Relaxed structures: SrNiSn2Ge

In SrNiSn2Ge, every Ni atom was replaced by Fe, Co, Cu or Pt. Each began in the structure of SrNiSn2Ge, and the atoms and the lattice relaxed within its symmetry.

SrNiSn2Ge (I4mm), relaxed in PBEsol (our DFT code):
{"group": "I4mm", "cell": {"a": 4.591, "c": 10.48}, "sites": [["Ge", "2a", 0, 0, 0.4265], ["Ni", "2a", 0, 0, 0.6451], ["Sn", "4b", 0, 0.5, 0.2517], ["Sr", "2a", 0, 0, 0.9973]]}

SrNiSn2Ge (I4mm), relaxed in SG4 (VASP):
{"group": "I4mm", "cell": {"a": 4.584, "c": 10.492}, "sites": [["Ge", "2a", 0, 0, 0.426], ["Ni", "2a", 0, 0, 0.6446], ["Sn", "4b", 0, 0.5, 0.2519], ["Sr", "2a", 0, 0, 0.998]]}

SrNiSn2Ge (I4mm), relaxed in r2SCAN+rVV10 (our DFT code):
{"group": "I4mm", "cell": {"a": 4.599, "c": 10.534}, "sites": [["Ge", "2a", 0, 0, 0.4264], ["Ni", "2a", 0, 0, 0.6447], ["Sn", "4b", 0, 0.5, 0.2518], ["Sr", "2a", 0, 0, 0.9976]]}

SrNiSn2Ge (I4mm), relaxed in HSE06 (our DFT code):
{"group": "I4mm", "cell": {"a": 4.602, "c": 10.607}, "sites": [["Ge", "2a", 0, 0, 0.4261], ["Ni", "2a", 0, 0, 0.6446], ["Sn", "4b", 0, 0.5, 0.2518], ["Sr", "2a", 0, 0, 0.9981]]}

SrNiSn2Ge (I4mm), relaxed in HISS (our DFT code):
{"group": "I4mm", "cell": {"a": 4.575, "c": 10.583}, "sites": [["Ge", "2a", 0, 0, 0.4254], ["Ni", "2a", 0, 0, 0.6442], ["Sn", "4b", 0, 0.5, 0.2521], ["Sr", "2a", 0, 0, 0.9985]]}

SrFeSn2Ge (I4mm), spin-polarized, relaxed in PBEsol (our DFT code):
{"group": "I4mm", "cell": {"a": 4.607, "c": 10.518}, "sites": [["Fe", "2a", 0, 0, 0.6504], ["Ge", "2a", 0, 0, 0.4386], ["Sn", "4b", 0, 0.5, 0.2456], ["Sr", "2a", 0, 0, 0.9921]]}

SrFeSn2Ge (I4mm), spin-polarized, relaxed in r2SCAN+rVV10 (our DFT code):
{"group": "I4mm", "cell": {"a": 4.675, "c": 10.666}, "sites": [["Fe", "2a", 0, 0, 0.6493], ["Ge", "2a", 0, 0, 0.433], ["Sn", "4b", 0, 0.5, 0.249], ["Sr", "2a", 0, 0, 0.992]]}

SrCoSn2Ge (I4mm), relaxed in PBEsol (our DFT code):
{"group": "I4mm", "cell": {"a": 4.565, "c": 10.494}, "sites": [["Co", "2a", 0, 0, 0.6481], ["Ge", "2a", 0, 0, 0.4351], ["Sn", "4b", 0, 0.5, 0.2478], ["Sr", "2a", 0, 0, 0.9936]]}

SrCoSn2Ge (I4mm), relaxed in r2SCAN+rVV10 (our DFT code):
{"group": "I4mm", "cell": {"a": 4.568, "c": 10.583}, "sites": [["Co", "2a", 0, 0, 0.6477], ["Ge", "2a", 0, 0, 0.4361], ["Sn", "4b", 0, 0.5, 0.2477], ["Sr", "2a", 0, 0, 0.9932]]}

SrCuSn2Ge (I4mm), relaxed in PBEsol (our DFT code):
{"group": "I4mm", "cell": {"a": 4.704, "c": 10.46}, "sites": [["Cu", "2a", 0, 0, 0.6409], ["Ge", "2a", 0, 0, 0.4138], ["Sn", "4b", 0, 0.5, 0.2574], ["Sr", "2a", 0, 0, 0.0028]]}

SrCuSn2Ge (I4mm), relaxed in r2SCAN+rVV10 (our DFT code):
{"group": "I4mm", "cell": {"a": 4.712, "c": 10.525}, "sites": [["Cu", "2a", 0, 0, 0.6404], ["Ge", "2a", 0, 0, 0.4134], ["Sn", "4b", 0, 0.5, 0.2576], ["Sr", "2a", 0, 0, 0.0032]]}

SrPtSn2Ge (I4mm), relaxed in PBEsol (our DFT code):
{"group": "I4mm", "cell": {"a": 4.689, "c": 10.792}, "sites": [["Ge", "2a", 0, 0, 0.4161], ["Pt", "2a", 0, 0, 0.6394], ["Sn", "4b", 0, 0.5, 0.2579], ["Sr", "2a", 0, 0, 0.0009]]}

SrPtSn2Ge (I4mm), relaxed in SG4 (VASP):
{"group": "I4mm", "cell": {"a": 4.679, "c": 10.794}, "sites": [["Ge", "2a", 0, 0, 0.4159], ["Pt", "2a", 0, 0, 0.6391], ["Sn", "4b", 0, 0.5, 0.258], ["Sr", "2a", 0, 0, 0.0013]]}

SrPtSn2Ge (I4mm), relaxed in r2SCAN+rVV10 (our DFT code):
{"group": "I4mm", "cell": {"a": 4.696, "c": 10.815}, "sites": [["Ge", "2a", 0, 0, 0.4163], ["Pt", "2a", 0, 0, 0.6396], ["Sn", "4b", 0, 0.5, 0.2577], ["Sr", "2a", 0, 0, 0.0009]]}

SrPtSn2Ge (I4mm), relaxed in HSE06 (our DFT code):
{"group": "I4mm", "cell": {"a": 4.699, "c": 10.905}, "sites": [["Ge", "2a", 0, 0, 0.4175], ["Pt", "2a", 0, 0, 0.6396], ["Sn", "4b", 0, 0.5, 0.2573], ["Sr", "2a", 0, 0, 0.0005]]}

SrPtSn2Ge (I4mm), relaxed in HISS (our DFT code):
{"group": "I4mm", "cell": {"a": 4.678, "c": 10.86}, "sites": [["Ge", "2a", 0, 0, 0.4173], ["Pt", "2a", 0, 0, 0.6398], ["Sn", "4b", 0, 0.5, 0.2575], ["Sr", "2a", 0, 0, 0.0003]]}

SrPtSn2Ge (I4mm), held on the lattice of SrNiSn2Ge, relaxed in r2SCAN (our DFT code):
{"group": "I4mm", "cell": {"a": 4.621, "c": 10.581}, "sites": [["Ge", "2a", 0, 0, 0.4142], ["Pt", "2a", 0, 0, 0.6388], ["Sn", "4b", 0, 0.5, 0.2588], ["Sr", "2a", 0, 0, 0.0018]]}

SrPtSn2Ge (I4mm), held on the lattice of SrNiSn2Ge, relaxed in PBEsol (our DFT code):
{"group": "I4mm", "cell": {"a": 4.591, "c": 10.48}, "sites": [["Ge", "2a", 0, 0, 0.4133], ["Pt", "2a", 0, 0, 0.6385], ["Sn", "4b", 0, 0.5, 0.2593], ["Sr", "2a", 0, 0, 0.0019]]}

SrPtSn2Ge (I4mm), held on the lattice of SrNiSn2Ge, relaxed in r2SCAN+rVV10 (our DFT code):
{"group": "I4mm", "cell": {"a": 4.598, "c": 10.536}, "sites": [["Ge", "2a", 0, 0, 0.4138], ["Pt", "2a", 0, 0, 0.6385], ["Sn", "4b", 0, 0.5, 0.259], ["Sr", "2a", 0, 0, 0.002]]}
